Relaxed structures: Ta2Ti3Mn

In Ta2Ti3Mn, every Ta atom was replaced by Nb or Mo. Each began in the structure of Ta2Ti3Mn, and the atoms and the lattice relaxed within its symmetry.

Ta2Ti3Mn (R-3m), relaxed in AM05 (VASP):
{"group": "R-3m", "cell": {"a": 5.302, "c": 11.45}, "sites": [["Mn", "3a", 0, 0, 0], ["Ta", "6c", 0, 0, 0.3768], ["Ti", "9d", 0, 0.5, 0.5]]}

Nb2Ti3Mn (R-3m), relaxed in PBEsol (our DFT code):
{"group": "R-3m", "cell": {"a": 5.385, "c": 11.247}, "sites": [["Mn", "3a", 0, 0, 0], ["Nb", "6c", 0, 0, 0.3786], ["Ti", "9d", 0, 0.5, 0.5]]}

Nb2Ti3Mn (R-3m), relaxed in r2SCAN+rVV10 (our DFT code):
{"group": "R-3m", "cell": {"a": 5.459, "c": 11.185}, "sites": [["Mn", "3a", 0, 0, 0], ["Nb", "6c", 0, 0, 0.3801], ["Ti", "9d", 0, 0.5, 0.5]]}

Nb2Ti3Mn (R-3m), relaxed in HSE06 (our DFT code):
{"group": "R-3m", "cell": {"a": 5.52, "c": 10.949}, "sites": [["Mn", "3a", 0, 0, 0], ["Nb", "6c", 0, 0, 0.3826], ["Ti", "9d", 0, 0.5, 0.5]]}

Nb2Ti3Mn (R-3m), relaxed in HSEsol (our DFT code):
{"group": "R-3m", "cell": {"a": 5.473, "c": 10.858}, "sites": [["Mn", "3a", 0, 0, 0], ["Nb", "6c", 0, 0, 0.3824], ["Ti", "9d", 0, 0.5, 0.5]]}

Mo2Ti3Mn (R-3m), relaxed in PBEsol (our DFT code):
{"group": "R-3m", "cell": {"a": 5.232, "c": 11.225}, "sites": [["Mn", "3a", 0, 0, 0], ["Mo", "6c", 0, 0, 0.3789], ["Ti", "9d", 0, 0.5, 0.5]]}

Mo2Ti3Mn (R-3m), relaxed in AM05 (VASP):
{"group": "R-3m", "cell": {"a": 5.213, "c": 11.262}, "sites": [["Mn", "3a", 0, 0, 0], ["Mo", "6c", 0, 0, 0.3784], ["Ti", "9d", 0, 0.5, 0.5]]}

Mo2Ti3Mn (R-3m), relaxed in r2SCAN+rVV10 (our DFT code):
{"group": "R-3m", "cell": {"a": 5.278, "c": 11.236}, "sites": [["Mn", "3a", 0, 0, 0], ["Mo", "6c", 0, 0, 0.3798], ["Ti", "9d", 0, 0.5, 0.5]]}

Mo2Ti3Mn (R-3m), relaxed in HSE06 (our DFT code):
{"group": "R-3m", "cell": {"a": 5.316, "c": 11.107}, "sites": [["Mn", "3a", 0, 0, 0], ["Mo", "6c", 0, 0, 0.3831], ["Ti", "9d", 0, 0.5, 0.5]]}

Mo2Ti3Mn (R-3m), relaxed in HSEsol (our DFT code):
{"group": "R-3m", "cell": {"a": 5.268, "c": 11.027}, "sites": [["Mn", "3a", 0, 0, 0], ["Mo", "6c", 0, 0, 0.382], ["Ti", "9d", 0, 0.5, 0.5]]}

Mo2Ti3Mn (R-3m), held on the lattice of Ta2Ti3Mn, relaxed in r2SCAN (our DFT code):
{"group": "R-3m", "cell": {"a": 5.385, "c": 11.448}, "sites": [["Mn", "3a", 0, 0, 0], ["Mo", "6c", 0, 0, 0.3819], ["Ti", "9d", 0, 0.5, 0.5]]}

Mo2Ti3Mn (R-3m), held on the lattice of Ta2Ti3Mn, relaxed in PBEsol (our DFT code):
{"group": "R-3m", "cell": {"a": 5.313, "c": 11.447}, "sites": [["Mn", "3a", 0, 0, 0], ["Mo", "6c", 0, 0, 0.3799], ["Ti", "9d", 0, 0.5, 0.5]]}

Mo2Ti3Mn (R-3m), held on the lattice of Ta2Ti3Mn, relaxed in r2SCAN+rVV10 (our DFT code):
{"group": "R-3m", "cell": {"a": 5.365, "c": 11.432}, "sites": [["Mn", "3a", 0, 0, 0], ["Mo", "6c", 0, 0, 0.3814], ["Ti", "9d", 0, 0.5, 0.5]]}

Mo2Ti3Mn (R-3m), held on the lattice of Ta2Ti3Mn, relaxed in HSE06 (our DFT code):
{"group": "R-3m", "cell": {"a": 5.424, "c": 11.266}, "sites": [["Mn", "3a", 0, 0, 0], ["Mo", "6c", 0, 0, 0.3861], ["Ti", "9d", 0, 0.5, 0.5]]}

Mo2Ti3Mn (R-3m), held on the lattice of Ta2Ti3Mn, relaxed in HSEsol (our DFT code):
{"group": "R-3m", "cell": {"a": 5.379, "c": 11.166}, "sites": [["Mn", "3a", 0, 0, 0], ["Mo", "6c", 0, 0, 0.385], ["Ti", "9d", 0, 0.5, 0.5]]}
